Relaxed structures from a DFT study of interstitial Cu in HfO2 (P42/nmc)

They can include metastable forms and reference structures, such as a clean host or a free molecule. Learned potentials proposed many of the starting structures, and made any amorphous part.

A periodic cell (1 Cu, 20 Hf and 40 O atoms, charge +3), relaxed in HSE06:
61
Lattice="3.5764 7.1528 -5.2019 3.5764 7.1528 5.2019 7.1528 -3.5764 -5.2019" pbc="T T T"
O 9.701 2.611 -7.913
O 8.03 4.498 -7.564
Hf 6.256 4.532 -6.481
Hf 9.832 4.518 -6.477
O 6.214 6.528 -5.586
O 6.224 2.698 -5.476
O 9.8 2.751 -5.357
O 9.809 6.332 -5.4
O 13.45 9.883 -5.305
O 8.036 0.984 -5.008
O 4.508 4.5 -4.98
O 7.946 4.526 -4.975
O 11.629 8.137 -5.046
O 7.966 8.051 -4.777
O 4.414 8.005 -4.658
Cu 6.206 7.93 -4.421
Hf 7.94 -0.746 -3.97
Hf 4.613 2.657 -3.991
Hf 11.616 6.356 -4.007
Hf 8.096 2.763 -3.93
Hf 11.61 9.867 -3.882
Hf 8.191 9.95 -3.899
Hf 8.201 6.182 -3.765
Hf 4.292 6.123 -3.703
O 6.248 9.332 -3.226
O 6.255 6.129 -2.956
O 6.285 -0.96 -2.809
O 9.797 2.64 -2.763
O 6.349 2.665 -2.842
O 9.94 6.153 -2.801
O 9.868 9.813 -2.801
O 8.161 0.722 -2.415
O 4.616 0.884 -2.424
O 4.409 4.392 -2.353
O 8.086 4.481 -2.355
O 11.62 7.943 -2.419
O 8.013 11.508 -2.377
O 8.095 7.842 -2.267
O 4.434 7.757 -2.173
Hf 2.727 0.992 -1.784
Hf 6.39 0.895 -1.381
Hf 6.248 4.464 -1.346
Hf 9.839 4.458 -1.29
Hf 6.265 7.99 -1.272
Hf 9.857 8.038 -1.315
Hf 2.622 4.533 -1.243
Hf 6.311 11.76 -1.225
O 2.469 2.616 -0.542
O 6.231 9.869 -0.528
O 6.191 6.193 -0.268
O 6.146 2.663 -0.239
O 9.89 6.237 -0.207
O 8.014 4.444 0.208
O 4.319 4.468 0.237
O 8.025 8.008 0.249
O 4.463 8.091 0.297
Hf 8.069 6.207 1.279
Hf 4.418 6.309 1.273
O 6.295 9.682 2.026
O 6.26 6.237 2.276
O 4.42 7.898 2.859

A periodic cell (1 Cu, 20 Hf and 40 O atoms, charge -3), relaxed in HSE06:
61
Lattice="3.5764 7.1528 -5.2019 3.5764 7.1528 5.2019 7.1528 -3.5764 -5.2019" pbc="T T T"
O 9.65 2.799 -7.855
O 8.17 4.797 -7.449
Hf 6.315 4.524 -6.607
Hf 9.849 4.311 -6.321
O 6.739 2.738 -5.688
O 10.134 6.202 -5.723
O 6.476 6.228 -5.48
O 9.879 2.435 -5.374
O 13.357 9.781 -5.372
O 11.512 8.081 -5.157
O 7.998 0.7 -5.101
O 4.79 4.306 -4.956
O 8.493 7.852 -5.015
O 7.615 -2.626 -4.76
O 8.319 4.452 -4.821
Hf 11.521 6.319 -4.103
Cu 5.892 7.645 -4.071
Hf 8.018 9.591 -4.086
Hf 7.997 2.569 -3.969
Hf 11.532 9.737 -3.995
Hf 8.234 -0.917 -3.778
Hf 4.208 2.75 -3.774
Hf 4.071 5.831 -3.834
Hf 7.96 6.167 -3.781
O 6.32 -0.564 -3.121
O 6.207 2.582 -3.056
O 9.867 5.991 -2.994
O 9.764 10.002 -2.936
O 2.415 2.481 -2.767
O 9.702 2.762 -2.797
O 6.046 6.065 -2.81
O 6.492 10.1 -2.727
O 11.395 8.021 -2.567
O 8.146 0.91 -2.46
O 4.407 0.968 -2.4
O 8.147 7.958 -2.409
O 7.924 4.507 -2.26
O 4.385 4.344 -2.2
O 4.466 8.285 -2.156
O 8.037 12.007 -2.096
Hf 6.272 0.853 -1.47
Hf 2.442 4.408 -1.527
Hf 2.694 0.856 -1.36
Hf 6.338 8.106 -1.397
Hf 9.772 4.451 -1.281
Hf 6.232 11.612 -1.265
Hf 6.203 4.565 -1.15
Hf 9.798 8.102 -1.231
O 9.478 6.286 -0.469
O 6.281 2.666 -0.394
O 2.883 2.759 -0.339
O 6.469 6.403 -0.311
O 6.177 9.813 -0.214
O 8.143 8.294 0.183
O 7.99 4.429 0.351
O 4.406 7.948 0.412
O 4.784 4.472 0.489
Hf 8.096 6.311 1.236
Hf 4.377 6.205 1.475
O 6.299 6.326 2.279
O 4.443 7.751 3.121

A periodic cell (1 Cu, 20 Hf and 40 O atoms, charge +3, net moment 2 μB), relaxed in DD-RSH-CAM:
61
Lattice="3.5764 7.1528 -5.2019 3.5764 7.1528 5.2019 7.1528 -3.5764 -5.2019" pbc="T T T"
O 9.736 2.607 -7.9
O 8.022 4.521 -7.531
Hf 6.258 4.506 -6.451
Hf 9.797 4.471 -6.464
O 6.243 6.5 -5.71
O 6.27 2.666 -5.378
O 9.803 2.682 -5.373
O 9.832 6.251 -5.354
O 13.425 9.843 -5.32
O 11.61 8.085 -4.955
O 8.104 0.872 -4.93
O 4.542 4.499 -4.938
O 7.956 4.499 -4.924
O 8.105 8.043 -4.791
Cu 6.228 8.023 -4.487
Hf 11.622 6.287 -3.967
Hf 4.604 2.652 -3.949
Hf 8.046 2.69 -3.924
Hf 7.869 -0.838 -3.827
Hf 4.274 6.173 -3.769
Hf 8.233 6.204 -3.799
Hf 11.618 9.824 -3.833
Hf 8.225 9.874 -3.774
O 6.256 6.609 -3.187
O 6.246 9.432 -3.183
O 2.728 2.653 -3.059
O 6.188 -0.911 -2.753
O 6.341 2.674 -2.757
O 9.746 2.657 -2.755
O 9.919 6.225 -2.748
O 9.916 9.861 -2.705
O 4.593 0.926 -2.438
O 8.089 0.721 -2.324
O 4.505 4.519 -2.329
O 8.003 4.603 -2.321
O 8.139 8.037 -2.266
O 11.64 7.957 -2.335
O 8.003 11.532 -2.333
O 4.376 7.974 -2.24
Hf 2.686 0.879 -1.882
Hf 6.302 0.853 -1.273
Hf 9.805 4.479 -1.262
Hf 6.249 8.024 -1.314
Hf 9.875 8.028 -1.267
Hf 6.251 4.345 -1.225
Hf 2.669 4.422 -1.243
Hf 6.263 11.715 -1.221
O 2.57 2.407 -0.504
O 6.23 6.182 -0.428
O 6.227 9.869 -0.438
O 9.825 6.252 -0.156
O 6.22 2.639 -0.122
O 8.041 4.411 0.25
O 4.34 4.387 0.268
O 4.508 8.035 0.276
O 7.978 8.029 0.261
O 0.762 0.866 0.455
Hf 8.056 6.206 1.246
Hf 4.336 6.251 1.252
O 6.214 6.244 2.147
O 4.354 7.957 2.779

A periodic cell (1 Cu, 20 Hf and 40 O atoms, charge +2, net moment 1 μB), relaxed in DD-RSH-CAM:
61
Lattice="3.5764 7.1528 -5.2019 3.5764 7.1528 5.2019 7.1528 -3.5764 -5.2019" pbc="T T T"
O 9.713 2.612 -7.96
O 8.013 4.481 -7.555
Hf 9.829 4.488 -6.506
Hf 6.254 4.562 -6.465
O 6.199 6.441 -5.592
O 6.216 2.706 -5.481
O 9.805 2.73 -5.393
O 9.839 6.274 -5.417
O 13.41 9.83 -5.369
O 8.044 0.972 -4.985
O 4.464 4.478 -4.975
O 7.981 4.506 -4.962
O 11.587 8.11 -4.999
O 8.066 8.051 -4.841
Cu 6.207 7.932 -4.318
Hf 4.589 2.668 -3.976
Hf 11.643 6.326 -3.984
Hf 7.938 -0.762 -3.948
Hf 8.091 2.747 -3.914
Hf 8.176 9.923 -3.905
Hf 11.603 9.87 -3.903
Hf 4.287 6.144 -3.778
Hf 8.223 6.19 -3.806
O 2.726 2.52 -3.101
O 6.25 9.465 -3.136
O 6.263 6.157 -3.008
O 6.324 2.69 -2.857
O 6.269 -0.981 -2.819
O 9.812 2.612 -2.806
O 9.941 6.166 -2.811
O 9.866 9.769 -2.839
O 8.088 0.759 -2.378
O 4.603 0.868 -2.422
O 4.418 4.428 -2.359
O 11.637 7.936 -2.383
O 8.038 11.518 -2.365
O 8.107 4.482 -2.348
O 8.083 7.87 -2.286
O 4.449 7.779 -2.203
Hf 2.731 0.936 -1.714
Hf 6.267 4.485 -1.385
Hf 6.325 0.904 -1.294
Hf 6.262 8.021 -1.265
Hf 9.86 8.067 -1.329
Hf 6.284 11.716 -1.278
Hf 2.64 4.506 -1.249
Hf 9.874 4.483 -1.238
O 2.505 2.596 -0.495
O 6.193 9.872 -0.447
O 6.199 2.723 -0.258
O 6.211 6.199 -0.307
O 9.862 6.295 -0.221
O 4.332 4.461 0.243
O 8.066 4.465 0.227
O 7.994 8.034 0.247
O 4.484 8.066 0.297
O 0.735 0.874 0.489
Hf 8.081 6.231 1.269
Hf 4.422 6.288 1.265
O 6.265 6.251 2.244
O 4.43 7.902 2.864

A periodic cell (1 Cu, 20 Hf and 40 O atoms, charge +1), relaxed in DD-RSH-CAM:
61
Lattice="3.5764 7.1528 -5.2019 3.5764 7.1528 5.2019 7.1528 -3.5764 -5.2019" pbc="T T T"
O 9.812 2.702 -8.055
O 8.03 4.484 -7.554
Hf 6.272 4.476 -6.478
Hf 9.841 4.46 -6.537
O 6.248 6.298 -5.552
O 6.244 2.664 -5.462
O 9.854 2.701 -5.462
O 13.431 9.791 -5.466
O 9.838 6.215 -5.428
O 8.072 0.917 -4.959
O 4.485 4.441 -4.993
O 8.027 4.447 -4.961
O 11.56 8.065 -4.947
O 8.138 8.039 -4.847
Hf 7.947 -0.804 -3.883
Hf 4.503 2.677 -3.902
Hf 8.049 2.683 -3.905
Hf 4.38 6.159 -3.929
Hf 8.15 6.169 -3.884
Hf 11.632 6.291 -3.911
Cu 6.261 8.045 -3.909
Hf 11.623 9.837 -3.908
Hf 8.138 9.937 -3.933
O 6.252 6.165 -2.968
O 6.268 9.92 -2.965
O 2.683 2.62 -2.923
O 9.82 2.616 -2.866
O 6.278 2.744 -2.866
O 9.858 9.808 -2.854
O 6.23 -0.91 -2.82
O 9.868 6.268 -2.82
O 4.429 4.468 -2.385
O 11.644 8.026 -2.351
O 8.093 11.622 -2.386
O 4.521 0.928 -2.321
O 8.005 0.874 -2.347
O 8.095 4.485 -2.348
O 8.009 8.025 -2.262
O 4.512 8.055 -2.261
Hf 2.686 0.894 -1.463
Hf 6.248 4.474 -1.379
Hf 6.275 11.622 -1.377
Hf 2.673 4.467 -1.276
Hf 9.832 8.058 -1.335
Hf 6.26 0.882 -1.232
Hf 9.839 4.485 -1.233
Hf 6.261 8.048 -1.149
O 2.704 2.644 -0.349
O 6.244 2.728 -0.265
O 6.298 6.213 -0.292
O 6.224 9.882 -0.291
O 9.838 6.303 -0.226
O 4.46 4.502 0.208
O 8.113 4.454 0.253
O 4.532 8.046 0.314
O 7.99 8.049 0.312
O 0.808 0.902 0.357
Hf 8.043 6.229 1.29
Hf 4.442 6.265 1.301
O 6.262 6.317 2.279
O 4.427 8.007 2.885

A periodic cell (1 Cu, 20 Hf and 40 O atoms, net moment 1 μB), relaxed in DD-RSH-CAM:
61
Lattice="3.5764 7.1528 -5.2019 3.5764 7.1528 5.2019 7.1528 -3.5764 -5.2019" pbc="T T T"
O 9.637 2.685 -7.968
O 8.009 4.604 -7.543
Hf 9.785 4.418 -6.509
Hf 6.273 4.462 -6.462
O 6.46 6.342 -5.634
O 6.146 2.651 -5.54
O 9.932 2.684 -5.406
O 9.858 6.119 -5.379
O 13.328 9.777 -5.388
O 8.035 4.374 -4.973
O 4.506 4.531 -4.989
O 8.107 0.949 -4.899
O 8.301 8.02 -4.928
O 11.551 7.968 -4.883
Cu 6.139 7.833 -4.095
Hf 4.502 2.662 -4.018
Hf 11.518 9.826 -4.013
Hf 8.052 -0.872 -3.936
Hf 8.104 6.125 -3.935
Hf 7.965 9.769 -3.882
Hf 8.111 2.675 -3.772
Hf 4.209 6.143 -3.785
Hf 11.589 6.219 -3.789
O 2.738 2.618 -2.952
O 6.241 2.946 -3.01
O 6.22 6.081 -3.036
O 9.826 9.808 -2.894
O 6.214 10.23 -2.892
O 6.348 -0.901 -2.764
O 9.924 2.755 -2.808
O 9.78 6.284 -2.805
O 4.652 0.977 -2.41
O 8.153 11.76 -2.367
O 8.014 1.123 -2.264
O 4.333 4.535 -2.348
O 8.095 4.484 -2.331
O 11.602 7.915 -2.281
O 7.969 8.099 -2.307
O 4.463 7.917 -2.232
Hf 2.808 0.915 -1.576
Hf 6.2 4.436 -1.436
Hf 9.774 8.032 -1.347
Hf 6.329 11.647 -1.349
Hf 6.319 0.784 -1.174
Hf 2.611 4.469 -1.228
Hf 9.85 4.458 -1.21
Hf 6.226 8.019 -1.17
O 6.399 2.7 -0.365
O 6.193 6.18 -0.36
O 2.647 2.621 -0.342
O 6.358 9.873 -0.327
O 9.866 6.316 -0.201
O 4.461 4.379 0.22
O 8.001 7.99 0.241
O 8.126 4.503 0.28
O 0.635 0.825 0.417
O 4.61 8.047 0.365
Hf 4.515 6.163 1.223
Hf 8.165 6.242 1.325
O 6.31 6.482 2.178
O 4.471 8.202 2.988

A periodic cell (1 Cu, 20 Hf and 40 O atoms, charge -1), relaxed in DD-RSH-CAM:
61
Lattice="3.5764 7.1528 -5.2019 3.5764 7.1528 5.2019 7.1528 -3.5764 -5.2019" pbc="T T T"
O 9.576 2.662 -7.936
O 8.034 4.656 -7.493
Hf 9.793 4.43 -6.461
Hf 6.294 4.478 -6.45
O 6.446 6.355 -5.622
O 6.147 2.667 -5.546
O 9.918 2.707 -5.358
O 13.296 9.768 -5.372
O 9.864 6.12 -5.349
O 4.476 4.526 -4.985
O 8.332 8.014 -4.964
O 8.066 0.982 -4.895
O 8.019 4.401 -4.926
O 11.557 7.938 -4.852
Hf 4.492 2.645 -4.074
Hf 8.122 -0.906 -3.985
Cu 6.088 7.808 -4.027
Hf 11.493 9.822 -4.027
Hf 8.078 6.173 -3.916
Hf 7.892 9.71 -3.88
Hf 4.148 6.131 -3.774
Hf 11.558 6.179 -3.775
Hf 8.107 2.695 -3.733
O 2.742 2.516 -3.071
O 6.199 2.948 -3.025
O 6.185 6.014 -3.028
O 9.826 9.819 -2.882
O 9.941 2.806 -2.797
O 9.766 6.22 -2.78
O 6.436 -0.887 -2.739
O 4.684 0.94 -2.411
O 4.272 4.508 -2.352
O 8.056 4.459 -2.279
O 11.613 7.841 -2.265
O 8.054 8.059 -2.301
O 8.205 11.859 -2.338
O 8.01 1.255 -2.187
O 4.404 7.81 -2.213
Hf 2.826 0.911 -1.576
Hf 6.14 4.414 -1.446
Hf 6.357 11.684 -1.38
Hf 6.238 7.952 -1.267
Hf 9.822 8.035 -1.309
Hf 6.341 0.777 -1.168
Hf 2.595 4.528 -1.185
Hf 9.84 4.454 -1.203
O 6.417 9.838 -0.517
O 2.631 2.647 -0.433
O 6.407 2.702 -0.362
O 6.173 6.149 -0.38
O 9.905 6.305 -0.187
O 4.446 4.371 0.219
O 8.032 7.962 0.223
O 8.164 4.515 0.338
O 4.615 8.043 0.34
O 0.59 0.78 0.407
Hf 4.544 6.162 1.231
Hf 8.235 6.262 1.363
O 2.642 3.414 2.127
O 6.35 6.506 2.153
O 4.482 8.183 3

A periodic cell (1 Cu, 20 Hf and 40 O atoms, charge -2, net moment 1 μB), relaxed in DD-RSH-CAM:
61
Lattice="3.5764 7.1528 -5.2019 3.5764 7.1528 5.2019 7.1528 -3.5764 -5.2019" pbc="T T T"
O 9.556 2.848 -7.887
O 8.032 4.809 -7.432
Hf 6.276 4.429 -6.481
Hf 9.796 4.415 -6.451
O 6.493 6.317 -5.644
O 6.207 2.633 -5.541
O 9.961 2.642 -5.398
O 9.871 6.124 -5.366
O 13.277 9.761 -5.423
O 4.585 4.486 -5.036
O 8.4 8.02 -4.986
O 8.093 0.934 -4.924
O 8.06 4.382 -4.927
O 11.575 7.876 -4.943
Cu 5.983 7.69 -4.07
Hf 8.111 -0.958 -3.971
Hf 4.468 2.653 -4.018
Hf 11.526 9.712 -4.039
Hf 8.038 6.188 -3.942
Hf 7.861 9.655 -3.915
Hf 8.107 2.673 -3.766
Hf 4.072 6.016 -3.8
Hf 11.546 6.164 -3.787
O 2.71 2.585 -2.982
O 6.223 2.949 -3.03
O 6.19 5.985 -2.995
O 9.818 9.903 -2.923
O 6.218 10.341 -2.929
O 6.403 -0.805 -2.791
O 9.945 2.845 -2.84
O 9.752 6.278 -2.805
O 4.644 1.006 -2.4
O 11.561 7.969 -2.359
O 4.317 4.501 -2.301
O 8.07 4.467 -2.282
O 8.031 8.119 -2.295
O 8.152 11.877 -2.323
O 8.057 1.215 -2.245
O 4.448 8.042 -2.197
Hf 2.823 0.922 -1.509
Hf 6.189 4.412 -1.408
Hf 2.558 4.502 -1.299
Hf 9.791 8.016 -1.3
Hf 6.336 11.63 -1.328
Hf 6.353 0.754 -1.223
Hf 9.829 4.446 -1.212
Hf 6.237 7.987 -1.248
O 2.681 2.706 -0.395
O 6.512 2.659 -0.419
O 6.196 6.184 -0.372
O 6.417 9.825 -0.388
O 9.868 6.307 -0.209
O 8.037 7.985 0.24
O 4.566 4.325 0.257
O 0.5 0.775 0.432
O 8.14 4.487 0.369
O 4.593 8.024 0.372
Hf 4.541 6.111 1.22
Hf 8.186 6.24 1.363
O 6.306 6.561 2.156
O 4.477 8.276 3.067

A periodic cell (1 Cu, 20 Hf and 40 O atoms, charge +3), relaxed in DD-RSH-CAM:
61
Lattice="3.5764 7.1528 -5.2019 3.5764 7.1528 5.2019 7.1528 -3.5764 -5.2019" pbc="T T T"
O 9.704 2.611 -7.92
O 8.027 4.5 -7.555
Hf 6.256 4.534 -6.479
Hf 9.83 4.515 -6.474
O 6.216 6.541 -5.59
O 6.223 2.699 -5.475
O 9.797 2.751 -5.36
O 9.811 6.332 -5.402
O 13.454 9.885 -5.312
O 8.042 0.977 -5.004
O 4.509 4.5 -4.976
O 7.945 4.527 -4.969
O 11.634 8.137 -5.04
O 7.962 8.052 -4.758
O 4.43 8.006 -4.647
Cu 6.21 7.937 -4.438
Hf 7.938 -0.754 -3.964
Hf 4.612 2.656 -3.991
Hf 11.612 6.354 -4.005
Hf 8.097 2.759 -3.934
Hf 8.196 9.948 -3.894
Hf 11.61 9.867 -3.879
Hf 8.199 6.186 -3.766
Hf 4.298 6.129 -3.706
O 6.248 9.315 -3.243
O 6.258 6.152 -2.959
O 6.284 -0.961 -2.812
O 9.793 2.64 -2.764
O 6.351 2.669 -2.846
O 9.936 6.157 -2.802
O 9.871 9.809 -2.806
O 8.158 0.722 -2.416
O 4.621 0.886 -2.419
O 4.413 4.406 -2.354
O 8.078 4.487 -2.355
O 11.623 7.943 -2.413
O 8.016 11.507 -2.372
O 8.097 7.844 -2.256
O 4.43 7.757 -2.166
Hf 2.723 0.987 -1.801
Hf 6.394 0.893 -1.377
Hf 6.244 4.464 -1.343
Hf 9.831 4.463 -1.294
Hf 6.262 7.983 -1.273
Hf 9.86 8.038 -1.313
Hf 2.624 4.531 -1.246
Hf 6.31 11.755 -1.23
O 2.474 2.611 -0.559
O 6.231 9.866 -0.534
O 6.19 6.191 -0.271
O 6.146 2.663 -0.243
O 9.893 6.236 -0.203
O 8.018 4.444 0.214
O 4.311 4.465 0.244
O 8.027 8.006 0.256
O 4.463 8.089 0.303
Hf 8.067 6.203 1.283
Hf 4.409 6.304 1.271
O 6.295 9.68 2.023
O 6.254 6.243 2.271
O 4.41 7.896 2.858

A periodic cell (1 Cu, 20 Hf and 40 O atoms, charge -3), relaxed in DD-RSH-CAM:
61
Lattice="3.5764 7.1528 -5.2019 3.5764 7.1528 5.2019 7.1528 -3.5764 -5.2019" pbc="T T T"
O 9.655 2.799 -7.857
O 8.164 4.791 -7.445
Hf 6.311 4.523 -6.603
Hf 9.846 4.316 -6.323
O 6.734 2.736 -5.687
O 10.132 6.203 -5.718
O 6.48 6.23 -5.489
O 9.874 2.443 -5.378
O 13.358 9.779 -5.376
O 11.511 8.079 -5.152
O 7.999 0.704 -5.093
O 4.786 4.308 -4.955
O 8.491 7.86 -5.008
O 7.616 -2.623 -4.766
O 8.316 4.454 -4.819
Hf 11.524 6.318 -4.101
Cu 5.892 7.647 -4.066
Hf 8.017 9.6 -4.083
Hf 7.998 2.573 -3.97
Hf 11.537 9.734 -3.994
Hf 8.218 -0.917 -3.775
Hf 4.218 2.747 -3.777
Hf 4.073 5.832 -3.836
Hf 7.963 6.169 -3.783
O 6.312 -0.566 -3.114
O 6.21 2.578 -3.056
O 9.866 5.996 -2.998
O 9.768 9.997 -2.939
O 2.425 2.48 -2.773
O 9.703 2.759 -2.8
O 6.053 6.06 -2.814
O 6.48 10.105 -2.732
O 11.402 8.019 -2.556
O 8.137 0.911 -2.456
O 4.409 0.967 -2.399
O 8.147 7.962 -2.401
O 7.931 4.511 -2.256
O 4.387 4.345 -2.203
O 4.47 8.285 -2.155
O 8.035 12.004 -2.1
Hf 6.269 0.854 -1.46
Hf 2.449 4.408 -1.52
Hf 2.695 0.853 -1.371
Hf 6.338 8.104 -1.393
Hf 9.776 4.451 -1.28
Hf 6.226 11.611 -1.271
Hf 6.207 4.565 -1.156
Hf 9.8 8.099 -1.23
O 9.48 6.285 -0.467
O 6.282 2.669 -0.394
O 2.88 2.751 -0.343
O 6.471 6.4 -0.315
O 6.178 9.813 -0.218
O 8.142 8.287 0.186
O 7.992 4.426 0.352
O 4.4 7.949 0.413
O 4.781 4.477 0.483
Hf 8.093 6.304 1.234
Hf 4.377 6.206 1.475
O 6.298 6.324 2.276
O 4.443 7.753 3.116

A periodic cell (20 Hf and 40 O atoms), relaxed in DD-RSH-CAM:
60
Lattice="3.5764 7.1528 -5.2019 3.5764 7.1528 5.2019 7.1528 -3.5764 -5.2019" pbc="T T T"
O 9.823 2.731 -8.091
O 8.039 4.52 -7.538
Hf 6.264 4.48 -6.49
Hf 9.839 4.479 -6.535
O 6.247 2.68 -5.48
O 9.868 2.706 -5.489
O 6.299 6.284 -5.487
O 9.816 6.256 -5.496
O 13.392 9.83 -5.488
O 8.073 0.919 -4.941
O 4.503 4.5 -4.93
O 8.037 4.466 -4.938
O 11.608 8.04 -4.942
O 8.076 8.076 -4.933
Hf 8.05 -0.886 -3.937
Hf 4.48 2.693 -3.934
Hf 8.049 2.688 -3.885
Hf 4.478 6.269 -3.88
Hf 8.055 6.268 -3.944
Hf 11.628 6.27 -3.889
Hf 8.052 9.844 -3.88
Hf 11.623 9.842 -3.94
O 6.279 -0.884 -2.895
O 2.701 2.698 -2.89
O 6.248 2.73 -2.883
O 9.857 2.69 -2.888
O 6.285 6.27 -2.885
O 9.823 6.319 -2.895
O 9.854 9.845 -2.88
O 6.246 9.889 -2.888
O 4.485 0.903 -2.335
O 8.036 0.953 -2.339
O 4.465 4.523 -2.331
O 8.068 4.468 -2.339
O 4.49 8.049 -2.337
O 8.039 8.112 -2.328
O 11.642 8.058 -2.338
O 8.065 11.629 -2.33
Hf 2.687 0.902 -1.327
Hf 6.263 0.909 -1.291
Hf 2.687 4.475 -1.286
Hf 6.272 4.482 -1.332
Hf 9.844 4.472 -1.285
Hf 6.266 8.058 -1.287
Hf 9.842 8.059 -1.333
Hf 6.257 11.63 -1.334
O 2.66 2.677 -0.286
O 6.296 2.709 -0.283
O 6.247 6.256 -0.284
O 9.864 6.281 -0.295
O 6.291 9.86 -0.288
O 0.877 0.885 0.266
O 4.45 4.464 0.269
O 8.074 4.498 0.263
O 8.03 8.045 0.269
O 4.499 8.073 0.268
Hf 4.471 6.264 1.264
Hf 8.051 6.268 1.312
O 6.247 6.307 2.315
O 4.465 8.106 2.869

A periodic cell (1 Cu, 20 Hf and 40 O atoms, charge -1), relaxed in HSE06:
61
Lattice="3.5764 7.1528 -5.2019 3.5764 7.1528 5.2019 7.1528 -3.5764 -5.2019" pbc="T T T"
O 9.556 2.665 -7.92
O 8.035 4.666 -7.496
Hf 9.79 4.431 -6.454
Hf 6.292 4.484 -6.449
Hf 9.934 7.918 -6.377
O 6.15 2.669 -5.553
O 6.434 6.361 -5.612
O 13.292 9.767 -5.367
O 9.914 2.71 -5.34
O 9.864 6.119 -5.334
O 4.482 4.529 -4.992
O 8.342 8.018 -4.985
O 8.056 0.989 -4.9
O 8.01 4.409 -4.93
O 11.569 7.933 -4.856
Hf 4.494 2.642 -4.077
Hf 8.121 -0.904 -3.996
Cu 6.065 7.8 -4.016
Hf 11.482 9.821 -4.032
Hf 8.071 6.191 -3.907
Hf 7.886 9.697 -3.889
Hf 4.13 6.127 -3.769
Hf 11.558 6.173 -3.771
Hf 8.114 2.707 -3.732
O 2.744 2.513 -3.075
O 6.202 2.956 -3.033
O 6.174 6.01 -3.027
O 9.818 9.823 -2.89
O 9.949 2.819 -2.791
O 9.767 6.218 -2.766
O 6.451 -0.893 -2.731
O 4.7 0.945 -2.419
O 4.262 4.497 -2.358
O 8.05 4.465 -2.277
O 11.614 7.84 -2.271
O 8.059 8.054 -2.308
O 8.203 11.85 -2.347
O 8.021 1.255 -2.195
O 4.398 7.785 -2.206
Hf 2.843 0.921 -1.562
Hf 6.129 4.41 -1.439
Hf 6.364 11.683 -1.377
Hf 6.24 7.948 -1.275
Hf 9.825 8.033 -1.306
Hf 2.586 4.541 -1.186
Hf 9.837 4.454 -1.21
O 6.42 9.835 -0.524
O 2.631 2.664 -0.439
O 6.413 2.695 -0.373
O 6.178 6.149 -0.373
O 9.909 6.308 -0.18
O 4.46 4.367 0.215
O 8.027 7.959 0.215
O 8.161 4.516 0.333
O 4.618 8.043 0.335
O 0.587 0.781 0.411
Hf 4.559 6.16 1.232
Hf 8.241 6.263 1.365
O 2.64 3.393 2.13
O 6.356 6.509 2.161
O 4.492 8.184 3.014

A periodic cell (1 Cu, 20 Hf and 40 O atoms, charge -1), relaxed in DD-RSH-CAM:
61
Lattice="3.5764 7.1528 -5.2019 3.5764 7.1528 5.2019 7.1528 -3.5764 -5.2019" pbc="T T T"
O 9.491 2.633 -7.891
O 10.065 6.189 -7.875
O 8.012 4.694 -7.452
Hf 9.758 4.413 -6.435
Hf 6.292 4.621 -6.396
Hf 9.941 7.886 -6.34
O 5.995 2.735 -5.722
O 6.423 6.449 -5.53
O 13.304 9.76 -5.371
O 9.917 2.691 -5.267
O 9.829 6.105 -5.289
O 7.953 1.12 -4.983
O 4.464 4.604 -5.043
O 8.269 8.093 -4.991
O 7.983 4.413 -4.909
O 11.607 7.869 -4.879
Hf 4.51 2.702 -4.172
Hf 11.505 9.781 -4.101
Hf 8.066 -0.73 -4.002
Hf 8.05 6.259 -3.889
Cu 5.979 7.946 -3.884
Hf 7.875 9.766 -3.807
Hf 8.203 2.752 -3.682
Hf 11.544 6.137 -3.71
Hf 4.094 6.167 -3.732
O 6.212 2.983 -3.145
O 6.18 6.019 -3.009
O 9.852 9.596 -3.01
O 10.046 2.833 -2.725
O 9.744 6.165 -2.743
O 4.75 0.875 -2.414
O 4.218 4.461 -2.421
O 8.27 11.69 -2.442
O 7.99 1.203 -2.252
O 8.034 7.92 -2.328
O 8.067 4.398 -2.234
O 11.645 7.723 -2.25
O 4.366 7.525 -2.056
Hf 2.886 0.967 -1.569
Hf 6.1 4.388 -1.514
Hf 9.827 8.074 -1.361
Hf 6.385 11.714 -1.439
Hf 2.581 4.546 -1.175
Hf 6.24 7.891 -1.222
Hf 9.852 4.504 -1.14
O 6.482 9.837 -0.725
O 6.521 2.686 -0.474
O 2.574 2.66 -0.425
O 6.24 6.062 -0.309
O 9.895 6.372 -0.142
O 4.514 4.31 0.11
O 7.995 7.968 0.223
O 8.258 4.512 0.411
O 4.675 8.012 0.401
O 0.522 0.85 0.553
Hf 4.597 6.079 1.183
Hf 8.228 6.271 1.386
O 2.645 3.704 1.897
O 6.357 9.579 2.045
O 6.322 6.473 2.25
O 4.515 8.278 3.137
